Monoclinic Fe2Au4Pd3 from first principles

This crystal was built from Mn2Au4Cu3 (C2/m) by replacing Cu by Pd, then replacing Mn by Fe.

Our DFT code relaxed the cell in r2SCAN, with our DFT code's soft PAW datasets, plane waves to 500 eV, Gaussian smearing of 0.1 eV. A copy was also relaxed with the hybrid HSE06 (our DFT code), PBEsol (our DFT code) and the machine-learned potential PET-OMat-S.

Computing times, on virtual CPUs of a shared AMD EPYC server
Method | k-points | One run
r2SCAN (our DFT code) | 10×10×4 | 2.9 min on 2 CPUs
r2SCAN (VASP) | 10×10×4 | not given
PBEsol (our DFT code) | 10×10×4 | 82 s on 2 CPUs
TASK (VASP) | 10×10×4 | not given
r2SCAN+rVV10 (our DFT code) | 10×10×4 | 89 s on 2 CPUs
HSE06 (our DFT code) | 10×10×4 | 2.7 min on 16 CPUs
HSE03 (our DFT code) | 10×10×4 | 3.1 min on 16 CPUs
PET-OMat-S | n/a | under 1 s on 1 CPU
PBEsol+DMFT (w2dynamics) | 10×10×10 | not given
One run is the wall time to compute the 9-atom cell from scratch, at fixed geometry with those k-points, plus any analysis of its bands, orbitals and charges, which differs between methods. DMFT's k-points and times are for primitive cells, which can have fewer atoms, and one run covers its bands and all the iterations of its loop.

HSE06 tends to make a metal's bands too wide and its moments too large, so a GGA is often nearer to measurement. The density of states is a broadened average over interpolated bands, and can be 20% or more from the value at the Fermi level itself. Bulk Fe2Au4Pd3 was computed with parallel spins. At its relaxed geometry under PBEsol, the lower of two antiparallel starts ends about 65 meV per magnetic atom higher, and no other order was tried.

{"space_group": "C2/m (No. 12)", "abc_angstrom": [8.985, 3.91, 8.438], "angles": [90, 108.81, 90], "sites": [["Fe", "4i", 0.6716, 0, 0.2324], ["Pd", "2a", 0, 0, 0], ["Pd", "4i", 0.3279, 0, 0.4403], ["Au", "4i", 0.0034, 0, 0.3318], ["Au", "4i", 0.3331, 0, 0.1099]]}

At 0 K, PET-OMat-S finds no imaginary vibration in a supercell of 72 atoms.

Formation energy (eV/atom): r2SCAN gives −0.076, HSE06 gives −0.231, PBEsol gives −0.023, PET-OMat-S gives −0.042
Spin moment per atom (μB): r2SCAN gives 0.82, HSE06 gives 0.83, PBEsol gives 0.78
Volume per atom (Å³): r2SCAN gives 15.59, HSE06 gives 15.99, PBEsol gives 15.10, PET-OMat-S gives 15.86
Bulk modulus (GPa): PET-OMat-S gives 148
Density of states within 0.4 eV of E_F (states/eV per atom): r2SCAN gives 0.59, HSE06 gives 0.30, PBEsol gives 0.78

It has no band gap in r2SCAN. It has none in HSE06 or HSE03 either. Dynamical mean-field theory (PBEsol+DMFT in w2dynamics; U = 6.6 eV and J = 0.82 eV on Fe d; U = 5.1 eV and J = 0.7 eV on Pd d) describes the paramagnet at 600 K. Such results depend on U and J. The paramagnet is a metal whose carriers scatter strongly off the large moments of Fe, so no mass enhancement is given. It has unscreened d moments of up to 2.9 μB.